Monoclinic HfTiCl8 from first principles

The starting structure is that of HfCl4 (P2/c), with half of the Hf replaced by Ti in one ordered arrangement.

The geometry is from PBE+D3(BJ) (GPAW, 600 eV cutoff) under symmetry constraints. Single-point runs followed with G0W0@PBE (VASP). Values from the machine-learned potential SevenNet-l3i5+D3(BJ) follow a separate relaxation.

Computing times, on virtual CPUs of a shared server
Method | k-points | One run
PBE+D3(BJ) (GPAW) | 4×3×4 | 6 min on 2 CPUs
HSE06 (Quantum ESPRESSO) | 2×2×2 | not given
G0W0@PBE (VASP) | 2×2×2 | not given
SevenNet-l3i5+D3(BJ) | n/a | under 1 s on 1 CPU
One run is the wall time to compute the 10-atom cell from scratch, at fixed geometry with those k-points, plus any analysis of its bands, orbitals and charges, which differs between methods.

The G0W0@PBE gap is rough, as its k-mesh is coarse.

The crystal is monoclinic (P2). Its primitive cell in JSON:
{"lattice_angstrom": [[6.0535, 0.0, 0.0179], [0.0, 7.2917, 0.0], [-1.9461, 0.0, 5.8927]], "species": ["Cl", "Cl", "Cl", "Cl", "Cl", "Cl", "Cl", "Cl", "Ti", "Hf"], "fractional": [[0.2607, 0.6035, 0.2705], [0.7393, 0.6035, 0.7295], [0.7704, 0.867, 0.2388], [0.2296, 0.867, 0.7612], [0.723, 0.144, 0.7426], [0.277, 0.144, 0.2574], [0.7482, 0.3871, 0.2744], [0.2518, 0.3871, 0.7256], [0.5, 0.3353, 0.5], [0.0, 0.6615, 0.5]]}

At 0 K, SevenNet-l3i5+D3(BJ) finds no imaginary vibration in a supercell of 80 atoms.

Band gap (eV): PBE+D3(BJ) gives 2.33, G0W0@PBE gives 4.97
Formation energy (eV/atom): PBE+D3(BJ) gives −1.818, SevenNet-l3i5+D3(BJ) gives −1.810
Volume per atom (Å³): PBE+D3(BJ) gives 26.04, SevenNet-l3i5+D3(BJ) gives 25.88
Bulk modulus (GPa): SevenNet-l3i5+D3(BJ) gives 14

In PBE+D3(BJ) the gap is indirect; the valence edge is mainly Cl p; the conduction edge is mainly Ti d.